Computed properties of Sr2RuRhSi2 (P-4m2)

The starting structure is a calculated one from the Open Quantum Materials Database.

We optimised the atoms and lattice with plane-wave PBEsol in our DFT code, keeping the symmetry. For comparison we relaxed it with the machine-learned potential PET-MAD-S 1.6.

Computing times, on virtual CPUs of a shared AMD EPYC server
Method | k-points | One run
PBEsol (our DFT code) | 10×10×5 | 33 s on 1 CPU
mBEEF (VASP) | 10×10×5 | not given
r2SCAN+rVV10 (VASP) | 10×10×5 | not given
HSE06 (our DFT code) | 8×8×4 | 56 s on 4 CPUs
PET-MAD-S 1.6 | n/a | under 1 s on 1 CPU
PBEsol+DMFT (w2dynamics) | 8×8×4 | not given
One run is the wall time to compute the 6-atom cell from scratch, at fixed geometry with those k-points, plus any analysis of its bands, orbitals and charges, which differs between methods. DMFT's k-points and times are for primitive cells, which can have fewer atoms, and one run covers its bands and all the iterations of its loop.

The plasma energy is the unscreened one, from the bands' slopes on the Fermi surface, which was sampled on a fine grid of its own, and not on the k-mesh. It is not the plasmon's energy, which is shifted by transitions between bands. Among metals that have been measured, Drude fits to optical data mostly come within 10% of such values for simple and noble metals. They are up to about 40% lower for transition metals and their compounds, and lower still for strongly correlated ones. The mean over directions is a root mean square. The product ρλ of resistivity and mean free path follows from the Fermi surface alone, which was sampled on a fine grid of its own, and not on the k-mesh. It assumes one mean free path λ for all electrons, and gives neither ρ nor λ by itself. The smaller it is, the less resistivity a thin film's or wire's surfaces add. As a guide to real films it is rough: among metals that have been measured, fits to resistivity against thickness match it for some, and are larger for most, at times tenfold. The mean over directions is a harmonic one.

The crystal is tetragonal (P-4m2). Its primitive cell in extended XYZ format, in Å:
6
Lattice="4.1748 0 0 0 4.1748 0 0 0 7.7352" pbc="T T T"
Si 0 2.087 6.582
Si 2.087 0 1.153
Sr 0 2.087 2.437
Sr 2.087 0 5.298
Ru 0 0 0
Rh 2.087 2.087 0

Property | PBEsol | PET-MAD-S 1.6
Formation energy (eV/atom) | −0.708 | −0.759
Volume per atom (Å³) | 22.47 | 23.03
Drude plasma energy (mean over directions), in eV | 3.21 | n/a
Resistivity times mean free path, ρλ (mean over directions), in 10⁻¹⁶ Ω m² | 19.8 | n/a

It has no band gap in PBEsol. It has none in HSE06 either. Dynamical mean-field theory (PBEsol+DMFT in w2dynamics; U = 4.5 eV and J = 0.67 eV on Rh d; U = 4.7 eV and J = 0.62 eV on Ru d) describes the paramagnet at 600 K. Such results depend on U and J. The paramagnet is a Fermi liquid. It has a mass enhancement of 1.0 and no large unscreened d moment.

At 0 K, PBEsol finds an imaginary vibration in a supercell of 432 atoms, which may only come from too few k-points, though PBEsol in the program VASP finds no imaginary vibration at the zone centre.